Magnetic moments of Co5B2P (I4/mcm)

The starting structure is Materials Project mp-1188319.

VASP relaxed the atoms and the lattice in PBE, with PBE PAW potentials (B, P, Co), a 520 eV cutoff, Gaussian smearing of 0.1 eV and 7×7×7 k-points along the computed cell's own vectors. The spins are collinear and spin–orbit coupling is left out, so no moment has an orbital part. An atom's moment is the part within a sphere round it, so the atoms' moments needn't add up to the cell's. In a test, such moments on V to Ni lay typically 0.2 to 0.4 μB from measured ordered moments. In a test, a search of spin orders like the one below ended with antiparallel spins for three in four known antiferromagnets, and with parallel ones for seven in eight ferromagnets.

Computing times, on virtual CPUs of a shared server
Method | k-points | Work | Runs | Total CPU time
PBE (VASP) | 7×7×7 | 1 cell of 16 atoms, relaxed | 6 | 3.4 h
A total includes any relaxation, mostly from another method's geometry, and further runs for band edges, spin states, other properties or references, whose cells and meshes can differ.

The PBE formation energy is against the pure elements, each relaxed by the same method, and has no fitted corrections. In a test on known compounds, such values lay typically 0.05 eV per atom from measured enthalpies, and over 0.18 in one case of ten. It doesn't show whether the crystal is stable against other compounds.

Property | Method and value
Net spin moment of the 16-atom cell | PBE gives 4.26 μB
Formation energy | PBE gives −0.363 eV/atom
Volume | PBE gives 9.14 Å³ per atom

In PBE the state given has parallel spins, and no gap or one of under 0.1 eV. Its spins started with sizes of 2.5 μB on Co. The crystal was first relaxed from a start with parallel spins, and two other patterns of signs were then tried at that geometry. The first state is the one given. The nearest other had no atom with a moment of 0.1 μB or more, with a net moment of 0.00 μB for this cell, and lay 11 meV per atom of Co above it. An order that wasn't tried may lie lower. The relaxation kept the symmetry of the atoms and their starting spins. Any distortions of under 0.02 Å were then averaged out.

The crystal is tetragonal (I4/mcm). Its 16-atom cell in extended XYZ format, in Å:
16
Lattice="-2.6397 2.6397 5.2481 2.6397 -2.6397 5.2481 2.6397 2.6397 -5.2481" pbc="T T T"
B -0.65 1.99 5.248
B 3.289 0.65 0
B 0.65 1.99 0
B 1.99 0.65 5.248
P 0 0 2.624
P 0 0 7.872
Co 0 0 5.248
Co 0 0 0
Co 0.897 3.537 -1.481
Co 1.743 -0.897 3.767
Co 1.743 0.897 -1.481
Co 0.897 1.743 3.767
Co 1.743 -0.897 6.729
Co 0.897 3.537 1.481
Co 0.897 1.743 6.729
Co 1.743 0.897 1.481

Spin moments in μB, in the same order of atoms:
PBE: −0.02 −0.02 −0.02 −0.02 0.00 0.00 0.60 0.60 0.40 0.40 0.40 0.40 0.40 0.40 0.40 0.40

The measured lattice constant a is 5.42 Å (quoted by McGuire et al., 2015), while PBE gives 5.279 Å. The measured lattice constant c is 10.2 Å (quoted by McGuire et al., 2015), while PBE gives 10.496 Å.